Crystal record: CaSn4Se3S2 (Cm)

This crystal was built from CaPb4S5 (I4/m) by replacing 60% of the S by Se in an ordered pattern, then replacing Pb by Sn.

Method
The geometry is from r2SCAN (our DFT code, 500 eV cutoff) under symmetry constraints. Single-point runs followed with the hybrid HSE06 (our DFT code). Values from PBEsol (our DFT code) follow a separate relaxation.

Computing times, on virtual CPUs of a shared Intel Xeon server
Method | k-points | One run
r2SCAN (our DFT code) | 5×5×5 | 3.1 min on 2 CPUs
PBEsol (our DFT code) | 5×5×5 | 2.7 min on 2 CPUs
r2SCAN+SOC (our DFT code) | 5×5×5 | 10 min on 2 CPUs
HSE06 (our DFT code) | 3×3×3 | 2.8 min on 2 CPUs
sX-LDA (VASP) | 3×3×3 | not given
One run is the wall time to compute the 10-atom cell from scratch, at fixed geometry with those k-points, plus any analysis of its bands, orbitals and charges, which differs between methods.

The formation energy's elemental references include the S8 molecule.

Properties
Band gap (eV): r2SCAN gives 0.55, HSE06 gives 0.67, PBEsol gives 0.17
Formation energy (eV/atom): r2SCAN gives −0.789, PBEsol gives −0.770
Volume per atom (Å³): r2SCAN gives 26.42, PBEsol gives 25.27
Highest TO phonon at Γ (cm⁻¹): r2SCAN gives 210, PBEsol gives 212

In r2SCAN the gap is nearly direct; the valence edge is mainly Se p and Sn s; the conduction edge is mainly Sn p.

Stability
At 0 K, r2SCAN finds it unstable, with imaginary vibration at the zone centre (down to 106i cm⁻¹).

Structure
data_CaSn4Se3S2
_symmetry_space_group_name_H-M 'Cm'
_symmetry_Int_Tables_number 8
_cell_length_a 13.288
_cell_length_b 5.93
_cell_length_c 9.432
_cell_angle_alpha 90
_cell_angle_beta 134.68
_cell_angle_gamma 90
loop_
_atom_site_label
_atom_site_fract_x
_atom_site_fract_y
_atom_site_fract_z
S1 0.4876 0 0.9792
Se1 0.7017 0 0.5981
Se2 0.2921 0 0.3841
Se3 0.0929 0 0.7993
S2 0.8907 0 0.1814
Ca1 0.9935 0 0.0004
Sn1 0.4017 0 0.2027
Sn2 0.6139 0 0.83
Sn3 0.2171 0 0.6144
Sn4 0.8089 0 0.4105

Ca has 3 S at 2.84 to 2.97 and 3 Se at 2.94 to 2.98 Å.